Relaxed structures: Cd3S2Te

One point defect at a time was put into Cd3S2Te: S vacancy (site 2 of 2); Cd-on-Te antisite. The perfect cell has 48 atoms. Its lattice was held, and the atoms relaxed.

A neutral S vacancy (site 2 of 2) in Cd3S2Te (P63mc), 48-atom cell, relaxed in r2SCAN:
{"group": "P3m1", "cell": {"a": 8.634, "c": 21.153}, "sites": [["Cd", "1a", 0, 0, 0.3452], ["Cd", "1a", 0, 0, 0.6092], ["Cd", "1a", 0, 0, 0.9991], ["Cd", "1c", "2/3", "1/3", 0.1548], ["Cd", "1c", "2/3", "1/3", 0.5037], ["Cd", "1c", "2/3", "1/3", 0.8438], ["Cd", "3d", 0.0012, 0.5006, 0.3497], ["Cd", "3d", 0.0017, 0.5008, 0.9973], ["Cd", "3d", 0.008, 0.504, 0.66], ["Cd", "3d", 0.1647, 0.3293, 0.5079], ["Cd", "3d", 0.1647, 0.3295, 0.838], ["Cd", "3d", 0.1682, 0.3363, 0.1553], ["S", "1a", 0, 0, 0.8781], ["S", "1c", "2/3", "1/3", 0.0337], ["S", "1c", "2/3", "1/3", 0.3827], ["S", "3d", 0.0039, 0.502, 0.8758], ["S", "3d", 0.1644, 0.3288, 0.3863], ["S", "3d", 0.167, 0.3339, 0.0347], ["S", "3d", 0.5008, 0.0016, 0.5379], ["Te", "1a", 0, 0, 0.2113], ["Te", "1c", "2/3", "1/3", 0.711], ["Te", "3d", 0.1506, 0.3012, 0.7018], ["Te", "3d", 0.5003, 0.0006, 0.2141]]}

A neutral S vacancy (site 2 of 2) in Cd3S2Te (P63mc), 48-atom cell, relaxed in PBEsol:
{"group": "P3m1", "cell": {"a": 8.538, "c": 21.014}, "sites": [["Cd", "1a", 0, 0, 0.3453], ["Cd", "1a", 0, 0, 0.607], ["Cd", "1a", 0, 0, 0.9991], ["Cd", "1c", "2/3", "1/3", 0.1543], ["Cd", "1c", "2/3", "1/3", 0.5039], ["Cd", "1c", "2/3", "1/3", 0.8434], ["Cd", "3d", 0.0014, 0.5007, 0.3497], ["Cd", "3d", 0.0019, 0.5009, 0.997], ["Cd", "3d", 0.0091, 0.5046, 0.6604], ["Cd", "3d", 0.1645, 0.329, 0.8375], ["Cd", "3d", 0.1647, 0.3294, 0.5082], ["Cd", "3d", 0.1682, 0.3365, 0.1551], ["S", "1a", 0, 0, 0.8781], ["S", "1c", "2/3", "1/3", 0.0336], ["S", "1c", "2/3", "1/3", 0.383], ["S", "3d", 0.0042, 0.5021, 0.8756], ["S", "3d", 0.1644, 0.3289, 0.3866], ["S", "3d", 0.167, 0.334, 0.0349], ["S", "3d", 0.501, 0.002, 0.5388], ["Te", "1a", 0, 0, 0.2117], ["Te", "1c", "2/3", "1/3", 0.7113], ["Te", "3d", 0.1485, 0.297, 0.7015], ["Te", "3d", 0.5004, 0.0008, 0.2144]]}

A neutral Cd-on-Te antisite in Cd3S2Te (P63mc), 48-atom cell, spin-polarized, relaxed in r2SCAN:
{"group": "P3m1", "cell": {"a": 8.634, "c": 21.153}, "sites": [["Cd", "1a", 0, 0, 0.1534], ["Cd", "1a", 0, 0, 0.4967], ["Cd", "1a", 0, 0, 0.7261], ["Cd", "1a", 0, 0, 0.8513], ["Cd", "1b", "1/3", "2/3", 0.3436], ["Cd", "1b", "1/3", "2/3", 0.655], ["Cd", "1b", "1/3", "2/3", 0.9994], ["Cd", "3d", 0.0009, 0.5005, 0.1549], ["Cd", "3d", 0.0036, 0.5018, 0.4972], ["Cd", "3d", 0.3235, 0.1618, 0.6481], ["Cd", "3d", 0.3334, 0.1667, 0.3435], ["Cd", "3d", 0.3367, 0.1683, 0.0033], ["Cd", "3d", 0.5018, 0.0036, 0.8484], ["S", "1a", 0, 0, 0.0339], ["S", "1a", 0, 0, 0.3769], ["S", "1b", "1/3", "2/3", 0.5347], ["S", "1b", "1/3", "2/3", 0.878], ["S", "3d", 0.0004, 0.5002, 0.3775], ["S", "3d", 0.0029, 0.5015, 0.0355], ["S", "3d", 0.3337, 0.1669, 0.5297], ["S", "3d", 0.3407, 0.1703, 0.8834], ["Te", "1b", "1/3", "2/3", 0.2108], ["Te", "3d", 0.3327, 0.1664, 0.21], ["Te", "3d", 0.5023, 0.0047, 0.7098]]}

A neutral Cd-on-Te antisite in Cd3S2Te (P63mc), 48-atom cell, spin-polarized, relaxed in PBEsol:
{"group": "P3m1", "cell": {"a": 8.538, "c": 21.014}, "sites": [["Cd", "1b", "1/3", "2/3", 0.1527], ["Cd", "1b", "1/3", "2/3", 0.497], ["Cd", "1b", "1/3", "2/3", 0.7265], ["Cd", "1b", "1/3", "2/3", 0.8529], ["Cd", "1c", "2/3", "1/3", 0.3438], ["Cd", "1c", "2/3", "1/3", 0.6547], ["Cd", "1c", "2/3", "1/3", 0.9992], ["Cd", "3d", 0.1649, 0.3297, 0.0027], ["Cd", "3d", 0.1666, 0.3332, 0.3435], ["Cd", "3d", 0.1722, 0.3444, 0.6492], ["Cd", "3d", 0.331, 0.1655, 0.8466], ["Cd", "3d", 0.334, 0.167, 0.1546], ["Cd", "3d", 0.3363, 0.1681, 0.4977], ["S", "1b", "1/3", "2/3", 0.0333], ["S", "1b", "1/3", "2/3", 0.3772], ["S", "1c", "2/3", "1/3", 0.5349], ["S", "1c", "2/3", "1/3", 0.8781], ["S", "3d", 0.1633, 0.3266, 0.8825], ["S", "3d", 0.1666, 0.3332, 0.5308], ["S", "3d", 0.3336, 0.1668, 0.3779], ["S", "3d", 0.336, 0.168, 0.0354], ["Te", "1c", "2/3", "1/3", 0.2111], ["Te", "3d", 0.1672, 0.3343, 0.2102], ["Te", "3d", 0.3283, 0.1642, 0.7098]]}
